Fe4IrGa5 (P4/mmm)

Fe4IrGa5 was modelled from Fe4IrAl5 (P4/mmm) by replacing Al by Ga.

How was it computed?
The geometry is from PBEsol (VASP, 450 eV cutoff) under symmetry constraints. Single-point runs followed with r2SCAN (GPAW) and MS-B86bl (VASP). Values from the machine-learned potential SevenNet-l3i5 follow a separate relaxation.

Computing times, on virtual CPUs of a shared AMD EPYC server
Method | k-points | One run
PBEsol (VASP) | 11×11×2 | not given
r2SCAN (GPAW) | 11×11×2 | 4.9 min on 8 CPUs
MS-B86bl (VASP) | 11×11×2 | not given
SevenNet-l3i5 | n/a | 2.3 s on 1 CPU
PBEsol+DMFT (w2dynamics) | 12×12×2 | not given
One run is the wall time to compute the 10-atom cell from scratch, at fixed geometry with those k-points, plus any analysis of its bands, orbitals and charges, which differs between methods. DMFT's k-points and times are for primitive cells, which can have fewer atoms, and one run covers its bands and all the iterations of its loop.

MS-B86bl is a meta-GGA “made simple”, meant for molecules on metals. The density of states is a broadened average over interpolated bands, and can be 20% or more from the value at the Fermi level itself. The spins were started parallel, and another order may lie lower.

What does the calculation predict?
Property | Method and value
Formation energy (eV/atom) | PBEsol gives −0.200, SevenNet-l3i5 gives −0.166
Spin moment per atom (μB) | PBEsol gives 0.24, r2SCAN gives 0.77, MS-B86bl gives 0.25
Volume per atom (Å³) | PBEsol gives 12.05, SevenNet-l3i5 gives 12.71
Bulk modulus (GPa) | SevenNet-l3i5 gives 122
Density of states at E_F (states/eV per atom) | PBEsol gives 0.90, r2SCAN gives 0.76, MS-B86bl gives 0.65

It has no band gap in PBEsol, and the states at the Fermi level are mainly Fe d. Dynamical mean-field theory (PBEsol+DMFT in w2dynamics; U = 6.6 eV and J = 0.82 eV on Fe d) describes the paramagnet at 600 K. Such results depend on U and J. The paramagnet is a Fermi liquid. It has a mass enhancement of 1.8 and unscreened d moments of up to 0.7 μB.

What is known of its stability?
At 0 K, SevenNet-l3i5 finds no imaginary vibration in a supercell of 40 atoms.

Where are the atoms?
The crystal is tetragonal (P4/mmm). Its primitive cell in extended XYZ format, in Å:
10
Lattice="-2.8983 0 0 0 -2.8983 0 0 0 14.3503" pbc="T T T"
Ga -1.449 -1.449 7.175
Ga -1.449 -1.449 1.604
Ga -1.449 -1.449 12.746
Ga -1.449 -1.449 4.368
Ga -1.449 -1.449 9.982
Fe 0 0 2.987
Fe 0 0 11.363
Fe 0 0 5.776
Fe 0 0 8.574
Ir 0 0 0